Monoclinic TiHf2NbO8 from first principles

The starting structure is that of TiO2 (P4_2/mnm), with 1/2 of the Ti replaced by Hf and 1/4 of the Ti replaced by Nb in one ordered arrangement.

We optimised the atoms and lattice with plane-wave LDA, keeping the symmetry. For comparison we relaxed it with the machine-learned potential MACE-MPA-0.

Computing times, on virtual CPUs of a shared Intel Xeon (Granite Rapids) server
Method | k-points | One run
LDA | 6×6×6 | 50 s on 2 CPUs
r2SCAN | 6×6×6 | 4.6 min on 1 CPU
MACE-MPA-0 | n/a | under 1 s on 1 CPU
One run is the wall time to compute the 12-atom cell from scratch, at fixed geometry with those k-points, plus any analysis of its bands, orbitals and charges, which differs between methods.

Method | Formation energy (eV/atom) | Bulk modulus (GPa) | Shear modulus (GPa)
LDA | −3.427 | 240 | 99
MACE-MPA-0 | −3.279 | 195 | 82

At 0 K, LDA finds no imaginary vibration at the zone centre, though MACE-MPA-0 finds it unstable, with imaginary vibration at the zone centre (down to 63i cm⁻¹).

The crystal is monoclinic (C2/m). Its primitive cell in extended XYZ format, in Å:
12
Lattice="4.7302 -3.0833 -0.0175 4.7302 3.0833 -0.0175 -0.0175 0 4.7309" pbc="T T T"
O 1.403 0 1.392
O 3.822 -1.549 0.891
O 5.621 1.549 3.805
O 3.313 0 3.302
O 6.13 0 1.394
O 3.822 1.549 0.891
O 5.621 -1.549 3.805
O 8.04 0 3.304
Ti 0 0 0
Nb 4.73 0 -0.017
Hf 2.356 -1.542 2.357
Hf 2.356 1.542 2.357